Relaxed structures: CaMg2I6

In a sheet of CaMg2I6, every I atom was replaced by Cl or Br. Each began in the structure of CaMg2I6, and the atoms and the in-plane lattice relaxed within its symmetry.

A sheet of CaMg2Cl6, relaxed in PBEsol (VASP):
9
Lattice="1.8707 9.7954 0 -3.7414 0 0 0 0 16.0621" pbc="T T F"
Cl 0 1.294 6.604
Cl 0 7.452 6.647
Cl -1.871 4.364 6.684
Ca -1.871 0 8.031
Mg 0 3.343 8.038
Mg -1.871 6.452 8.024
Cl -1.871 2.344 9.415
Cl 0 5.431 9.378
Cl -1.871 8.501 9.458

A sheet of CaMg2Br6, relaxed in PBEsol (VASP):
9
Lattice="1.9626 10.2752 0 -3.9252 0 0 0 0 16.2396" pbc="T T F"
Br 0 1.329 6.547
Br -1.963 4.576 6.64
Br 0 7.837 6.598
Ca -1.963 0 8.12
Mg 0 3.492 8.125
Mg -1.963 6.783 8.115
Br -1.963 2.439 9.641
Br 0 5.7 9.599
Br -1.963 8.946 9.693
